Relaxed structures: SrZnC2N4

In SrZnC2N4, one C atom in 8 (site 1 of 2) was replaced by Al, Si or Ge. All runs used one cell of 32 atoms, in which the atoms and the lattice relaxed.

SrZnC2N4 (P21/m), relaxed in LC-ωPBE:
{"group": "P2_1/m", "cell": {"a": 3.593, "b": 6.366, "c": 10.131, "beta": 100.21}, "sites": [["C", "2a", 0, 0, 0], ["C", "2e", 0.2712, 0.25, 0.5424], ["N", "2e", 0.2117, 0.25, 0.4235], ["N", "2e", 0.3342, 0.25, 0.6684], ["N", "4f", 0.061, 0.0054, 0.1219], ["Sr", "2e", 0.3783, 0.75, 0.7567], ["Zn", "2e", 0.1201, 0.75, 0.2401]]}

Al substituting for C (site 1 of 2) in SrZnC2N4 (P21/m), 1 in 8, relaxed in r2SCAN:
{"group": "P-1", "cell": {"a": 7.157, "b": 7.311, "c": 10.415, "alpha": 85.62, "beta": 80.43, "gamma": 60.7}, "sites": [["Al", "1c", 0, 0.5, 0], ["C", "1e", 0.5, 0.5, 0], ["C", "2i", 0.0008, 0.2158, 0.547], ["C", "2i", 0.2541, 0.9982, 0.9966], ["C", "2i", 0.4976, 0.2439, 0.5435], ["N", "2i", 0.0198, 0.5431, 0.8355], ["N", "2i", 0.0328, 0.7797, 0.3302], ["N", "2i", 0.037, 0.2093, 0.4307], ["N", "2i", 0.2284, 0.9854, 0.1154], ["N", "2i", 0.2769, 0.0159, 0.8778], ["N", "2i", 0.476, 0.2266, 0.6656], ["N", "2i", 0.4778, 0.4827, 0.1192], ["N", "2i", 0.4838, 0.7408, 0.5728], ["Sr", "2i", 0.1709, 0.782, 0.749], ["Sr", "2i", 0.3255, 0.2181, 0.2537], ["Zn", "2i", 0.1778, 0.2703, 0.7552], ["Zn", "2i", 0.3221, 0.7379, 0.2358]]}

Al substituting for C (site 1 of 2) in SrZnC2N4 (P21/m), 1 in 8, relaxed in PBEsol:
{"group": "P-1", "cell": {"a": 7.1, "b": 7.26, "c": 10.392, "alpha": 85.75, "beta": 80.46, "gamma": 60.73}, "sites": [["Al", "1c", 0, 0.5, 0], ["C", "1e", 0.5, 0.5, 0], ["C", "2i", 0.0028, 0.2128, 0.5455], ["C", "2i", 0.2532, 0.9993, 0.9973], ["C", "2i", 0.4982, 0.2429, 0.5425], ["N", "2i", 0.0172, 0.5477, 0.8346], ["N", "2i", 0.0323, 0.7797, 0.331], ["N", "2i", 0.0404, 0.2039, 0.4284], ["N", "2i", 0.229, 0.9838, 0.1167], ["N", "2i", 0.2748, 0.0194, 0.8778], ["N", "2i", 0.4751, 0.2274, 0.6655], ["N", "2i", 0.4787, 0.4806, 0.1199], ["N", "2i", 0.482, 0.7433, 0.5747], ["Sr", "2i", 0.1691, 0.7854, 0.7498], ["Sr", "2i", 0.3282, 0.214, 0.2527], ["Zn", "2i", 0.1763, 0.2725, 0.7553], ["Zn", "2i", 0.3227, 0.736, 0.2367]]}

Al substituting for C (site 1 of 2) in SrZnC2N4 (P21/m), 1 in 8, relaxed in HSE06:
{"group": "P-1", "cell": {"a": 7.199, "b": 7.372, "c": 10.408, "alpha": 85.54, "beta": 80.26, "gamma": 60.84}, "sites": [["Al", "1c", 0, 0.5, 0], ["C", "1e", 0.5, 0.5, 0], ["C", "2i", 0.2409, 0.7576, 0.5426], ["C", "2i", 0.2469, 0.9987, 0.0039], ["C", "2i", 0.2843, 0.2146, 0.4531], ["N", "2i", 0.0612, 0.4606, 0.835], ["N", "2i", 0.2021, 0.7749, 0.6647], ["N", "2i", 0.2108, 0.0094, 0.1228], ["N", "2i", 0.254, 0.2095, 0.569], ["N", "2i", 0.2746, 0.7423, 0.4266], ["N", "2i", 0.2813, 0.9921, 0.885], ["N", "2i", 0.314, 0.218, 0.3305], ["N", "2i", 0.4638, 0.5119, 0.1193], ["Sr", "2i", 0.0433, 0.7804, 0.2543], ["Sr", "2i", 0.4514, 0.2189, 0.7483], ["Zn", "2i", 0.0532, 0.2684, 0.2455], ["Zn", "2i", 0.4378, 0.7414, 0.7639]]}

Si substituting for C (site 1 of 2) in SrZnC2N4 (P21/m), 1 in 8, relaxed in r2SCAN:
{"group": "P-1", "cell": {"a": 7.189, "b": 7.331, "c": 10.309, "alpha": 84.26, "beta": 80.04, "gamma": 60.66}, "sites": [["C", "1e", 0.5, 0.5, 0], ["C", "2i", 0.2401, 0.7555, 0.5425], ["C", "2i", 0.2481, 0.9992, 0.0011], ["C", "2i", 0.2746, 0.2296, 0.4556], ["N", "2i", 0.0616, 0.4542, 0.847], ["N", "2i", 0.2038, 0.0272, 0.1203], ["N", "2i", 0.206, 0.762, 0.6664], ["N", "2i", 0.2466, 0.223, 0.5734], ["N", "2i", 0.2701, 0.7508, 0.4245], ["N", "2i", 0.2906, 0.9752, 0.882], ["N", "2i", 0.3031, 0.2346, 0.3313], ["N", "2i", 0.4541, 0.5305, 0.1193], ["Si", "1c", 0, 0.5, 0], ["Sr", "2i", 0.0431, 0.7887, 0.2506], ["Sr", "2i", 0.4584, 0.2089, 0.7512], ["Zn", "2i", 0.0526, 0.2697, 0.2473], ["Zn", "2i", 0.4454, 0.7278, 0.7629]]}

Si substituting for C (site 1 of 2) in SrZnC2N4 (P21/m), 1 in 8, relaxed in PBEsol:
{"group": "P-1", "cell": {"a": 7.135, "b": 7.272, "c": 10.285, "alpha": 84.04, "beta": 80.06, "gamma": 60.65}, "sites": [["C", "1e", 0.5, 0.5, 0], ["C", "2i", 0.2396, 0.7564, 0.5415], ["C", "2i", 0.248, 0.0002, 0.0001], ["C", "2i", 0.2751, 0.2273, 0.4569], ["N", "2i", 0.065, 0.4472, 0.8465], ["N", "2i", 0.2016, 0.0329, 0.1196], ["N", "2i", 0.2063, 0.7604, 0.6662], ["N", "2i", 0.2485, 0.2178, 0.5755], ["N", "2i", 0.2691, 0.7537, 0.4226], ["N", "2i", 0.2925, 0.9714, 0.8808], ["N", "2i", 0.3021, 0.2357, 0.3318], ["N", "2i", 0.4522, 0.5349, 0.1197], ["Si", "1c", 0, 0.5, 0], ["Sr", "2i", 0.0412, 0.7937, 0.2497], ["Sr", "2i", 0.4605, 0.2043, 0.752], ["Zn", "2i", 0.051, 0.2738, 0.247], ["Zn", "2i", 0.4473, 0.7243, 0.7619]]}

Si substituting for C (site 1 of 2) in SrZnC2N4 (P21/m), 1 in 8, relaxed in LC-ωPBE:
{"group": "P-1", "cell": {"a": 7.17, "b": 7.292, "c": 10.301, "alpha": 83.67, "beta": 79.98, "gamma": 60.58}, "sites": [["C", "1e", 0.5, 0.5, 0], ["C", "2i", 0.2396, 0.7564, 0.5423], ["C", "2i", 0.2475, 0.001, 0.0001], ["C", "2i", 0.274, 0.2308, 0.4557], ["N", "2i", 0.0635, 0.4482, 0.85], ["N", "2i", 0.2, 0.038, 0.1172], ["N", "2i", 0.208, 0.7573, 0.6661], ["N", "2i", 0.2478, 0.2213, 0.5724], ["N", "2i", 0.2672, 0.7564, 0.4254], ["N", "2i", 0.2929, 0.9686, 0.883], ["N", "2i", 0.3005, 0.2397, 0.3316], ["N", "2i", 0.4533, 0.5348, 0.1178], ["Si", "1c", 0, 0.5, 0], ["Sr", "2i", 0.0418, 0.7919, 0.2495], ["Sr", "2i", 0.4592, 0.2056, 0.7524], ["Zn", "2i", 0.0498, 0.2755, 0.2482], ["Zn", "2i", 0.4466, 0.725, 0.7619]]}

Ge substituting for C (site 1 of 2) in SrZnC2N4 (P21/m), 1 in 8, relaxed in r2SCAN:
{"group": "P-1", "cell": {"a": 7.191, "b": 7.369, "c": 10.342, "alpha": 85.11, "beta": 80.23, "gamma": 60.84}, "sites": [["C", "1e", 0.5, 0.5, 0], ["C", "2i", 0.239, 0.7598, 0.5433], ["C", "2i", 0.2479, 0.9984, 0.0028], ["C", "2i", 0.2782, 0.2249, 0.4547], ["Ge", "1c", 0, 0.5, 0], ["N", "2i", 0.0618, 0.4616, 0.8375], ["N", "2i", 0.2032, 0.7712, 0.6666], ["N", "2i", 0.2067, 0.0166, 0.1225], ["N", "2i", 0.2483, 0.2219, 0.572], ["N", "2i", 0.2701, 0.7505, 0.4258], ["N", "2i", 0.2874, 0.9842, 0.8832], ["N", "2i", 0.3082, 0.2259, 0.3309], ["N", "2i", 0.4572, 0.5219, 0.12], ["Sr", "2i", 0.0421, 0.788, 0.2533], ["Sr", "2i", 0.4597, 0.21, 0.7491], ["Zn", "2i", 0.0557, 0.261, 0.2483], ["Zn", "2i", 0.443, 0.7336, 0.7646]]}

Ge substituting for C (site 1 of 2) in SrZnC2N4 (P21/m), 1 in 8, relaxed in PBEsol:
{"group": "P-1", "cell": {"a": 7.136, "b": 7.316, "c": 10.315, "alpha": 85.01, "beta": 80.3, "gamma": 60.86}, "sites": [["C", "1e", 0.5, 0.5, 0], ["C", "2i", 0.2387, 0.7603, 0.5423], ["C", "2i", 0.2479, 0.9991, 0.002], ["C", "2i", 0.2788, 0.2225, 0.456], ["Ge", "1c", 0, 0.5, 0], ["N", "2i", 0.0649, 0.4558, 0.8369], ["N", "2i", 0.2036, 0.7696, 0.6665], ["N", "2i", 0.2046, 0.0209, 0.1224], ["N", "2i", 0.2506, 0.2161, 0.5741], ["N", "2i", 0.2693, 0.7528, 0.4239], ["N", "2i", 0.2895, 0.981, 0.8819], ["N", "2i", 0.3069, 0.2272, 0.3314], ["N", "2i", 0.4549, 0.5254, 0.1206], ["Sr", "2i", 0.0401, 0.7926, 0.2525], ["Sr", "2i", 0.4619, 0.2058, 0.7499], ["Zn", "2i", 0.0541, 0.2645, 0.2481], ["Zn", "2i", 0.445, 0.7305, 0.7636]]}

Ge substituting for C (site 1 of 2) in SrZnC2N4 (P21/m), 1 in 8, relaxed in HSE06:
{"group": "P-1", "cell": {"a": 7.226, "b": 7.446, "c": 10.327, "alpha": 85.43, "beta": 80.04, "gamma": 61.03}, "sites": [["C", "1e", 0.5, 0.5, 0], ["C", "2i", 0.2381, 0.7615, 0.5425], ["C", "2i", 0.2473, 0.9992, 0.0031], ["C", "2i", 0.2793, 0.2227, 0.4549], ["Ge", "1c", 0, 0.5, 0], ["N", "2i", 0.0598, 0.464, 0.8373], ["N", "2i", 0.2018, 0.7733, 0.6657], ["N", "2i", 0.2098, 0.0125, 0.1229], ["N", "2i", 0.2491, 0.2201, 0.572], ["N", "2i", 0.2696, 0.7517, 0.4253], ["N", "2i", 0.2834, 0.9893, 0.8833], ["N", "2i", 0.3097, 0.2234, 0.3313], ["N", "2i", 0.4603, 0.5176, 0.1202], ["Sr", "2i", 0.0421, 0.7878, 0.2536], ["Sr", "2i", 0.4586, 0.2101, 0.7487], ["Zn", "2i", 0.0568, 0.26, 0.2484], ["Zn", "2i", 0.4408, 0.7363, 0.7646]]}

Ge substituting for C (site 1 of 2) in SrZnC2N4 (P21/m), 1 in 8, relaxed in LC-ωPBE:
{"group": "P-1", "cell": {"a": 7.169, "b": 7.328, "c": 10.335, "alpha": 84.39, "beta": 80.19, "gamma": 60.78}, "sites": [["C", "1e", 0.5, 0.5, 0], ["C", "2i", 0.2388, 0.7601, 0.5429], ["C", "2i", 0.2475, 0.9998, 0.0018], ["C", "2i", 0.2774, 0.2261, 0.4549], ["Ge", "1c", 0, 0.5, 0], ["N", "2i", 0.0648, 0.4529, 0.8413], ["N", "2i", 0.2014, 0.0299, 0.1195], ["N", "2i", 0.2058, 0.7652, 0.6662], ["N", "2i", 0.2501, 0.2192, 0.5711], ["N", "2i", 0.2671, 0.7564, 0.4265], ["N", "2i", 0.2914, 0.9743, 0.8841], ["N", "2i", 0.3048, 0.2321, 0.3313], ["N", "2i", 0.455, 0.5284, 0.1184], ["Sr", "2i", 0.0396, 0.7933, 0.2521], ["Sr", "2i", 0.4614, 0.2047, 0.7505], ["Zn", "2i", 0.0516, 0.2693, 0.2495], ["Zn", "2i", 0.4455, 0.7287, 0.7632]]}
